Relaxed structures: FeCo2NiB2

One point defect at a time was put into FeCo2NiB2: Fe vacancy; Co-on-Ni antisite. The perfect cell has 36 atoms. Its lattice was held, and the atoms relaxed.

A neutral Fe vacancy in FeCo2NiB2 (Cm), 36-atom cell, spin-polarized, relaxed in PBEsol:
35
Lattice="6.931 0 0.003 0.003 0 7.0397 -3.4655 -6.263 -0.0015" pbc="T T T"
Co -1.738 -4.195 0.564
Co 1.728 -2.068 0.566
Co 5.24 0 0.584
Co 0.56 -4.171 1.773
Fe 2.876 -4.181 1.764
Fe -0.589 -2.082 1.762
Co 4.026 -2.092 1.774
Co 0.56 0 1.797
Fe 2.869 0 1.755
Ni -1.738 -4.193 2.92
Ni 1.727 -2.07 2.921
Ni 5.225 0 2.946
B 0.026 -5.236 3.543
B 0.009 -3.123 3.539
B 3.475 -3.14 3.541
B 3.491 -1.027 3.545
B 3.465 -5.263 3.581
B 0 -1 3.58
Co 1.739 -4.161 4.087
Co 5.205 -2.102 4.089
Co 1.725 0 4.113
Fe -0.578 -4.174 5.281
Co 4.012 -4.238 5.294
Fe 2.887 -2.089 5.283
Co 0.546 -2.025 5.292
Co 4.117 0 5.285
Ni 1.734 -4.178 6.44
Ni 5.2 -2.085 6.442
Ni 1.705 0 6.412
B 3.459 -5.262 7.01
B 0.032 -5.249 7.02
B 0.006 -3.114 7.024
B 3.471 -3.149 7.026
B -0.007 -1.001 7.009
B 3.497 -1.014 7.021

A neutral Co-on-Ni antisite in FeCo2NiB2 (Cm), 36-atom cell, spin-polarized, relaxed in PBEsol:
36
Lattice="6.931 0 0.003 0.003 0 7.0397 -3.4655 -6.263 -0.0015" pbc="T T T"
B 0.01 -5.22 0.004
B 3.476 -5.224 0.004
B 0.008 -3.135 0.002
B 3.474 -3.128 0.004
B 0.01 -1.039 0.003
B 3.476 -1.043 0.006
Co -1.736 -4.184 0.567
Co 1.729 -2.079 0.569
Co 5.202 0 0.576
Co 0.568 -4.176 1.775
Fe 2.877 -4.177 1.763
Fe -0.588 -2.086 1.762
Co 4.034 -2.087 1.776
Co 0.578 0 1.777
Fe 2.872 0 1.764
Ni -1.735 -4.179 2.917
Ni 1.731 -2.084 2.919
Ni 5.195 0 2.927
B 0.015 -5.207 3.523
B 3.472 -5.221 3.528
B 0.013 -3.137 3.521
B 3.478 -3.126 3.523
B 3.481 -1.056 3.525
B 0.006 -1.042 3.527
Co 1.744 -4.171 4.096
Co 5.209 -2.092 4.097
Co 1.74 0 4.116
Fe -0.588 -4.175 5.28
Co 4.038 -4.176 5.295
Co 0.572 -2.087 5.294
Fe 2.878 -2.088 5.281
Co 4.024 0 5.294
Fe 6.349 0 5.285
Ni 1.737 -4.174 6.443
Ni 5.203 -2.089 6.444
Co 1.732 0 6.443
